Relaxed structures: VTe2

A uniaxial stress strained VTe2 along [0001]. Positive strain is tensile. The atoms and the rest of the lattice relaxed, so that the only stress is the imposed one.

VTe2 (P-3m1), spin-polarized, relaxed in PBE+D3(BJ) (GPAW):
{"group": "P-3m1", "cell": {"a": 3.571, "c": 6.329}, "sites": [["Te", "2d", "1/3", "2/3", 0.2689], ["V", "1a", 0, 0, 0]]}

VTe2 (P-3m1), spin-polarized, relaxed in LDA (CP2K):
{"group": "P-3m1", "cell": {"a": 3.575, "c": 6.439}, "sites": [["Te", "2d", "1/3", "2/3", 0.2601], ["V", "1a", 0, 0, 0]]}

VTe2 (P-3m1), +1% uniaxial strain along [0001], spin-polarized, relaxed in PBE+D3(BJ) (GPAW):
{"group": "P-3m1", "cell": {"a": 3.563, "c": 6.394}, "sites": [["Te", "2d", "1/3", "2/3", 0.2674], ["V", "1a", 0, 0, 0]]}

VTe2 (P-3m1), +1% uniaxial strain along [0001], spin-polarized, relaxed in LDA (CP2K):
{"group": "P-3m1", "cell": {"a": 3.567, "c": 6.503}, "sites": [["Te", "2d", "1/3", "2/3", 0.2585], ["V", "1a", 0, 0, 0]]}

VTe2 (P-3m1), +2% uniaxial strain along [0001], spin-polarized, relaxed in PBE+D3(BJ) (GPAW):
{"group": "P-3m1", "cell": {"a": 3.555, "c": 6.457}, "sites": [["Te", "2d", "1/3", "2/3", 0.2659], ["V", "1a", 0, 0, 0]]}

VTe2 (P-3m1), +2% uniaxial strain along [0001], spin-polarized, relaxed in LDA (CP2K):
{"group": "P-3m1", "cell": {"a": 3.56, "c": 6.567}, "sites": [["Te", "2d", "1/3", "2/3", 0.2568], ["V", "1a", 0, 0, 0]]}

VTe2 (P-3m1), +3% uniaxial strain along [0001], spin-polarized, relaxed in PBE+D3(BJ) (GPAW):
{"group": "P-3m1", "cell": {"a": 3.548, "c": 6.52}, "sites": [["Te", "2d", "1/3", "2/3", 0.2644], ["V", "1a", 0, 0, 0]]}

VTe2 (P-3m1), +3% uniaxial strain along [0001], spin-polarized, relaxed in LDA (CP2K):
{"group": "P-3m1", "cell": {"a": 3.553, "c": 6.631}, "sites": [["Te", "2d", "1/3", "2/3", 0.2552], ["V", "1a", 0, 0, 0]]}

VTe2 (P-3m1), +3% uniaxial strain along [0001], other dimensions held, spin-polarized, relaxed in PBE+D3(BJ) (GPAW):
{"group": "P-3m1", "cell": {"a": 3.571, "c": 6.52}, "sites": [["Te", "2d", "1/3", "2/3", 0.2634], ["V", "1a", 0, 0, 0]]}

VTe2 (P-3m1), +3% uniaxial strain along [0001], other dimensions held, spin-polarized, relaxed in LDA (CP2K):
{"group": "P-3m1", "cell": {"a": 3.575, "c": 6.631}, "sites": [["Te", "2d", "1/3", "2/3", 0.2542], ["V", "1a", 0, 0, 0]]}
